Relaxed structures: MgCd4Hg3S8

In MgCd4Hg3S8, one Hg atom in 9 (site 3 of 3) was replaced by Al, Zn or Sb. All runs used one cell of 48 atoms, in which the atoms and the lattice relaxed.

MgCd4Hg3S8 (P3m1), relaxed in HISS:
{"group": "P3m1", "cell": {"a": 4.137, "c": 26.875}, "sites": [["Cd", "1a", 0, 0, 0.6253], ["Cd", "1a", 0, 0, 0.8764], ["Cd", "1b", "1/3", "2/3", 0.4996], ["Cd", "1b", "1/3", "2/3", 0.7509], ["Hg", "1a", 0, 0, 0.3738], ["Hg", "1b", "1/3", "2/3", 0.0035], ["Hg", "1b", "1/3", "2/3", 0.247], ["Mg", "1a", 0, 0, 0.1236], ["S", "1a", 0, 0, 0.215], ["S", "1a", 0, 0, 0.4687], ["S", "1a", 0, 0, 0.7198], ["S", "1a", 0, 0, 0.971], ["S", "1b", "1/3", "2/3", 0.0982], ["S", "1b", "1/3", "2/3", 0.3418], ["S", "1b", "1/3", "2/3", 0.5941], ["S", "1b", "1/3", "2/3", 0.8454]]}

MgCd4Hg3S8 (P3m1), relaxed in HSE06:
{"group": "P3m1", "cell": {"a": 4.161, "c": 27.027}, "sites": [["Cd", "1a", 0, 0, 0.1237], ["Cd", "1a", 0, 0, 0.3747], ["Cd", "1b", "1/3", "2/3", 0.2491], ["Cd", "1b", "1/3", "2/3", 0.5003], ["Hg", "1a", 0, 0, 0.6262], ["Hg", "1b", "1/3", "2/3", 0.7533], ["Hg", "1b", "1/3", "2/3", 0.9963], ["Mg", "1a", 0, 0, 0.8765], ["S", "1a", 0, 0, 0.029], ["S", "1a", 0, 0, 0.2802], ["S", "1a", 0, 0, 0.5312], ["S", "1a", 0, 0, 0.7854], ["S", "1b", "1/3", "2/3", 0.1546], ["S", "1b", "1/3", "2/3", 0.4057], ["S", "1b", "1/3", "2/3", 0.6583], ["S", "1b", "1/3", "2/3", 0.9015]]}

Al substituting for Hg (site 3 of 3) in MgCd4Hg3S8 (P3m1), 1 in 9, spin-polarized, relaxed in r2SCAN:
{"group": "P31m", "cell": {"a": 7.196, "c": 26.93}, "sites": [["Al", "1a", 0, 0, 0.246], ["Cd", "1a", 0, 0, 0.501], ["Cd", "1a", 0, 0, 0.7516], ["Cd", "2b", "1/3", "2/3", 0.4983], ["Cd", "2b", "1/3", "2/3", 0.7511], ["Cd", "3c", 0, 0.3346, 0.8771], ["Cd", "3c", 0, 0.335, 0.6253], ["Hg", "1a", 0, 0, 0.999], ["Hg", "2b", "1/3", "2/3", 0.0061], ["Hg", "2b", "1/3", "2/3", 0.2467], ["Hg", "3c", 0, 0.3309, 0.3726], ["Mg", "3c", 0, 0.3259, 0.124], ["S", "1a", 0, 0, 0.0966], ["S", "1a", 0, 0, 0.3309], ["S", "1a", 0, 0, 0.5948], ["S", "1a", 0, 0, 0.8464], ["S", "2b", "1/3", "2/3", 0.1031], ["S", "2b", "1/3", "2/3", 0.3414], ["S", "2b", "1/3", "2/3", 0.5929], ["S", "2b", "1/3", "2/3", 0.8457], ["S", "3c", 0, 0.2982, 0.2168], ["S", "3c", 0, 0.33, 0.4674], ["S", "3c", 0, 0.3332, 0.7198], ["S", "3c", 0, 0.3376, 0.9721]]}

Al substituting for Hg (site 3 of 3) in MgCd4Hg3S8 (P3m1), 1 in 9, spin-polarized, relaxed in PBEsol:
{"group": "P31m", "cell": {"a": 7.141, "c": 26.684}, "sites": [["Al", "1a", 0, 0, 0.2468], ["Cd", "1a", 0, 0, 0.501], ["Cd", "1a", 0, 0, 0.7514], ["Cd", "2b", "1/3", "2/3", 0.4985], ["Cd", "2b", "1/3", "2/3", 0.7509], ["Cd", "3c", 0, 0.3346, 0.8767], ["Cd", "3c", 0, 0.3348, 0.6253], ["Hg", "1a", 0, 0, 0.9991], ["Hg", "2b", "1/3", "2/3", 0.0054], ["Hg", "2b", "1/3", "2/3", 0.2467], ["Hg", "3c", 0, 0.332, 0.3729], ["Mg", "3c", 0, 0.3265, 0.1237], ["S", "1a", 0, 0, 0.0962], ["S", "1a", 0, 0, 0.3326], ["S", "1a", 0, 0, 0.5949], ["S", "1a", 0, 0, 0.8463], ["S", "2b", "1/3", "2/3", 0.1023], ["S", "2b", "1/3", "2/3", 0.3415], ["S", "2b", "1/3", "2/3", 0.5932], ["S", "2b", "1/3", "2/3", 0.8456], ["S", "3c", 0, 0.3012, 0.2173], ["S", "3c", 0, 0.3304, 0.4676], ["S", "3c", 0, 0.3332, 0.7198], ["S", "3c", 0, 0.3373, 0.9719]]}

Al substituting for Hg (site 3 of 3) in MgCd4Hg3S8 (P3m1), 1 in 9, spin-polarized, relaxed in r2SCAN+D3(BJ):
{"group": "P31m", "cell": {"a": 7.157, "c": 26.795}, "sites": [["Al", "1a", 0, 0, 0.2459], ["Cd", "1a", 0, 0, 0.5011], ["Cd", "1a", 0, 0, 0.7517], ["Cd", "2b", "1/3", "2/3", 0.4982], ["Cd", "2b", "1/3", "2/3", 0.7511], ["Cd", "3c", 0, 0.3348, 0.8772], ["Cd", "3c", 0, 0.3352, 0.6253], ["Hg", "1a", 0, 0, 0.9987], ["Hg", "2b", "1/3", "2/3", 0.0066], ["Hg", "2b", "1/3", "2/3", 0.2464], ["Hg", "3c", 0, 0.3306, 0.3726], ["Mg", "3c", 0, 0.3256, 0.1239], ["S", "1a", 0, 0, 0.0964], ["S", "1a", 0, 0, 0.3309], ["S", "1a", 0, 0, 0.5949], ["S", "1a", 0, 0, 0.8466], ["S", "2b", "1/3", "2/3", 0.1035], ["S", "2b", "1/3", "2/3", 0.3412], ["S", "2b", "1/3", "2/3", 0.5928], ["S", "2b", "1/3", "2/3", 0.8457], ["S", "3c", 0, 0.2986, 0.2167], ["S", "3c", 0, 0.3299, 0.4673], ["S", "3c", 0, 0.3332, 0.7198], ["S", "3c", 0, 0.3383, 0.9722]]}

Zn substituting for Hg (site 3 of 3) in MgCd4Hg3S8 (P3m1), 1 in 9, relaxed in r2SCAN:
{"group": "P31m", "cell": {"a": 7.172, "c": 26.936}, "sites": [["Cd", "1a", 0, 0, 0.4995], ["Cd", "1a", 0, 0, 0.751], ["Cd", "2b", "1/3", "2/3", 0.4977], ["Cd", "2b", "1/3", "2/3", 0.7508], ["Cd", "3c", 0, 0.334, 0.877], ["Cd", "3c", 0, 0.3344, 0.6247], ["Hg", "1a", 0, 0, 0.0033], ["Hg", "2b", "1/3", "2/3", 0.0067], ["Hg", "2b", "1/3", "2/3", 0.2458], ["Hg", "3c", 0, 0.3271, 0.3717], ["Mg", "3c", 0, 0.3293, 0.1262], ["S", "1a", 0, 0, 0.0986], ["S", "1a", 0, 0, 0.3342], ["S", "1a", 0, 0, 0.5938], ["S", "1a", 0, 0, 0.8458], ["S", "2b", "1/3", "2/3", 0.1019], ["S", "2b", "1/3", "2/3", 0.341], ["S", "2b", "1/3", "2/3", 0.5926], ["S", "2b", "1/3", "2/3", 0.8454], ["S", "3c", 0, 0.3105, 0.2174], ["S", "3c", 0, 0.3315, 0.467], ["S", "3c", 0, 0.3333, 0.7193], ["S", "3c", 0, 0.3357, 0.9717], ["Zn", "1a", 0, 0, 0.2467]]}

Zn substituting for Hg (site 3 of 3) in MgCd4Hg3S8 (P3m1), 1 in 9, relaxed in PBEsol:
{"group": "P31m", "cell": {"a": 7.117, "c": 26.691}, "sites": [["Cd", "1a", 0, 0, 0.4995], ["Cd", "1a", 0, 0, 0.7509], ["Cd", "2b", "1/3", "2/3", 0.498], ["Cd", "2b", "1/3", "2/3", 0.7507], ["Cd", "3c", 0, 0.334, 0.8768], ["Cd", "3c", 0, 0.3343, 0.6247], ["Hg", "1a", 0, 0, 0.0029], ["Hg", "2b", "1/3", "2/3", 0.006], ["Hg", "2b", "1/3", "2/3", 0.2456], ["Hg", "3c", 0, 0.3283, 0.3719], ["Mg", "3c", 0, 0.3295, 0.1261], ["S", "1a", 0, 0, 0.0981], ["S", "1a", 0, 0, 0.3352], ["S", "1a", 0, 0, 0.594], ["S", "1a", 0, 0, 0.8457], ["S", "2b", "1/3", "2/3", 0.1012], ["S", "2b", "1/3", "2/3", 0.3411], ["S", "2b", "1/3", "2/3", 0.5929], ["S", "2b", "1/3", "2/3", 0.8453], ["S", "3c", 0, 0.3108, 0.218], ["S", "3c", 0, 0.3317, 0.4672], ["S", "3c", 0, 0.3333, 0.7193], ["S", "3c", 0, 0.3355, 0.9715], ["Zn", "1a", 0, 0, 0.2475]]}

Zn substituting for Hg (site 3 of 3) in MgCd4Hg3S8 (P3m1), 1 in 9, relaxed in r2SCAN+D3(BJ):
{"group": "P31m", "cell": {"a": 7.133, "c": 26.806}, "sites": [["Cd", "1a", 0, 0, 0.4996], ["Cd", "1a", 0, 0, 0.7511], ["Cd", "2b", "1/3", "2/3", 0.4977], ["Cd", "2b", "1/3", "2/3", 0.7509], ["Cd", "3c", 0, 0.3341, 0.8771], ["Cd", "3c", 0, 0.3345, 0.6247], ["Hg", "1a", 0, 0, 0.0033], ["Hg", "2b", "1/3", "2/3", 0.007], ["Hg", "2b", "1/3", "2/3", 0.2457], ["Hg", "3c", 0, 0.3269, 0.3717], ["Mg", "3c", 0, 0.3292, 0.1262], ["S", "1a", 0, 0, 0.0986], ["S", "1a", 0, 0, 0.334], ["S", "1a", 0, 0, 0.5939], ["S", "1a", 0, 0, 0.8458], ["S", "2b", "1/3", "2/3", 0.1021], ["S", "2b", "1/3", "2/3", 0.3409], ["S", "2b", "1/3", "2/3", 0.5925], ["S", "2b", "1/3", "2/3", 0.8454], ["S", "3c", 0, 0.3104, 0.2173], ["S", "3c", 0, 0.3314, 0.4669], ["S", "3c", 0, 0.3333, 0.7192], ["S", "3c", 0, 0.336, 0.9717], ["Zn", "1a", 0, 0, 0.2467]]}

Zn substituting for Hg (site 3 of 3) in MgCd4Hg3S8 (P3m1), 1 in 9, relaxed in HISS:
{"group": "P31m", "cell": {"a": 7.137, "c": 26.789}, "sites": [["Cd", "1a", 0, 0, 0.4989], ["Cd", "1a", 0, 0, 0.7511], ["Cd", "2b", "1/3", "2/3", 0.4976], ["Cd", "2b", "1/3", "2/3", 0.7509], ["Cd", "3c", 0, 0.3338, 0.8773], ["Cd", "3c", 0, 0.3341, 0.6245], ["Hg", "1a", 0, 0, 0.0037], ["Hg", "2b", "1/3", "2/3", 0.0061], ["Hg", "2b", "1/3", "2/3", 0.2459], ["Hg", "3c", 0, 0.3286, 0.3715], ["Mg", "3c", 0, 0.3298, 0.1262], ["S", "1a", 0, 0, 0.0985], ["S", "1a", 0, 0, 0.3354], ["S", "1a", 0, 0, 0.5935], ["S", "1a", 0, 0, 0.8459], ["S", "2b", "1/3", "2/3", 0.1011], ["S", "2b", "1/3", "2/3", 0.341], ["S", "2b", "1/3", "2/3", 0.5926], ["S", "2b", "1/3", "2/3", 0.8456], ["S", "3c", 0, 0.3128, 0.2178], ["S", "3c", 0, 0.3318, 0.4666], ["S", "3c", 0, 0.3333, 0.7193], ["S", "3c", 0, 0.335, 0.9722], ["Zn", "1a", 0, 0, 0.2472]]}

Zn substituting for Hg (site 3 of 3) in MgCd4Hg3S8 (P3m1), 1 in 9, relaxed in HSE06:
{"group": "P31m", "cell": {"a": 7.179, "c": 26.94}, "sites": [["Cd", "1a", 0, 0, 0.4991], ["Cd", "1a", 0, 0, 0.7511], ["Cd", "2b", "1/3", "2/3", 0.4977], ["Cd", "2b", "1/3", "2/3", 0.751], ["Cd", "3c", 0, 0.3338, 0.8773], ["Cd", "3c", 0, 0.3342, 0.6246], ["Hg", "1a", 0, 0, 0.0038], ["Hg", "2b", "1/3", "2/3", 0.0062], ["Hg", "2b", "1/3", "2/3", 0.2456], ["Hg", "3c", 0, 0.3285, 0.3715], ["Mg", "3c", 0, 0.3299, 0.1261], ["S", "1a", 0, 0, 0.0988], ["S", "1a", 0, 0, 0.3352], ["S", "1a", 0, 0, 0.5936], ["S", "1a", 0, 0, 0.8459], ["S", "2b", "1/3", "2/3", 0.1014], ["S", "2b", "1/3", "2/3", 0.3408], ["S", "2b", "1/3", "2/3", 0.5926], ["S", "2b", "1/3", "2/3", 0.8457], ["S", "3c", 0, 0.3128, 0.2174], ["S", "3c", 0, 0.3318, 0.4667], ["S", "3c", 0, 0.3333, 0.7194], ["S", "3c", 0, 0.335, 0.9722], ["Zn", "1a", 0, 0, 0.2469]]}

Sb substituting for Hg (site 3 of 3) in MgCd4Hg3S8 (P3m1), 1 in 9, spin-polarized, relaxed in r2SCAN:
{"group": "P31m", "cell": {"a": 7.222, "c": 27.16}, "sites": [["Cd", "1a", 0, 0, 0.5028], ["Cd", "1a", 0, 0, 0.7504], ["Cd", "2b", "1/3", "2/3", 0.5017], ["Cd", "2b", "1/3", "2/3", 0.7514], ["Cd", "3c", 0, 0.3318, 0.8753], ["Cd", "3c", 0, 0.3342, 0.6266], ["Hg", "1a", 0, 0, 0.0057], ["Hg", "2b", "1/3", "2/3", 0.2555], ["Hg", "2b", "1/3", "2/3", 0.9985], ["Hg", "3c", 0, 0.319, 0.3772], ["Mg", "3c", 0, 0.3422, 0.1197], ["S", "1a", 0, 0, 0.1019], ["S", "1a", 0, 0, 0.3383], ["S", "1a", 0, 0, 0.5965], ["S", "1a", 0, 0, 0.8443], ["S", "2b", "1/3", "2/3", 0.0948], ["S", "2b", "1/3", "2/3", 0.3464], ["S", "2b", "1/3", "2/3", 0.5956], ["S", "2b", "1/3", "2/3", 0.8454], ["S", "3c", 0, 0.3295, 0.9696], ["S", "3c", 0, 0.3325, 0.4714], ["S", "3c", 0, 0.3341, 0.7205], ["S", "3c", 0, 0.3626, 0.2111], ["Sb", "1a", 0, 0, 0.2291]]}

Sb substituting for Hg (site 3 of 3) in MgCd4Hg3S8 (P3m1), 1 in 9, spin-polarized, relaxed in PBEsol:
{"group": "P31m", "cell": {"a": 7.172, "c": 26.821}, "sites": [["Cd", "1a", 0, 0, 0.5029], ["Cd", "1a", 0, 0, 0.75], ["Cd", "2b", "1/3", "2/3", 0.5009], ["Cd", "2b", "1/3", "2/3", 0.7514], ["Cd", "3c", 0, 0.3314, 0.8754], ["Cd", "3c", 0, 0.3349, 0.6263], ["Hg", "1a", 0, 0, 0.0069], ["Hg", "2b", "1/3", "2/3", 0.2559], ["Hg", "2b", "1/3", "2/3", 0.998], ["Hg", "3c", 0, 0.3172, 0.3763], ["Mg", "3c", 0, 0.3436, 0.1201], ["S", "1a", 0, 0, 0.1041], ["S", "1a", 0, 0, 0.3351], ["S", "1a", 0, 0, 0.5968], ["S", "1a", 0, 0, 0.8443], ["S", "2b", "1/3", "2/3", 0.0946], ["S", "2b", "1/3", "2/3", 0.3473], ["S", "2b", "1/3", "2/3", 0.5951], ["S", "2b", "1/3", "2/3", 0.8458], ["S", "3c", 0, 0.3286, 0.9701], ["S", "3c", 0, 0.3314, 0.4708], ["S", "3c", 0, 0.3344, 0.7205], ["S", "3c", 0, 0.3654, 0.2124], ["Sb", "1a", 0, 0, 0.2283]]}

Sb substituting for Hg (site 3 of 3) in MgCd4Hg3S8 (P3m1), 1 in 9, spin-polarized, relaxed in r2SCAN+D3(BJ):
{"group": "P31m", "cell": {"a": 7.183, "c": 27.007}, "sites": [["Cd", "1a", 0, 0, 0.5032], ["Cd", "1a", 0, 0, 0.7501], ["Cd", "2b", "1/3", "2/3", 0.5012], ["Cd", "2b", "1/3", "2/3", 0.7516], ["Cd", "3c", 0, 0.3314, 0.8755], ["Cd", "3c", 0, 0.3348, 0.6266], ["Hg", "1a", 0, 0, 0.0069], ["Hg", "2b", "1/3", "2/3", 0.256], ["Hg", "2b", "1/3", "2/3", 0.9984], ["Hg", "3c", 0, 0.3164, 0.3769], ["Mg", "3c", 0, 0.3433, 0.1199], ["S", "1a", 0, 0, 0.1031], ["S", "1a", 0, 0, 0.3359], ["S", "1a", 0, 0, 0.5967], ["S", "1a", 0, 0, 0.8441], ["S", "2b", "1/3", "2/3", 0.0948], ["S", "2b", "1/3", "2/3", 0.347], ["S", "2b", "1/3", "2/3", 0.5952], ["S", "2b", "1/3", "2/3", 0.8456], ["S", "3c", 0, 0.3285, 0.9698], ["S", "3c", 0, 0.3317, 0.4711], ["S", "3c", 0, 0.3345, 0.7204], ["S", "3c", 0, 0.365, 0.2113], ["Sb", "1a", 0, 0, 0.2278]]}
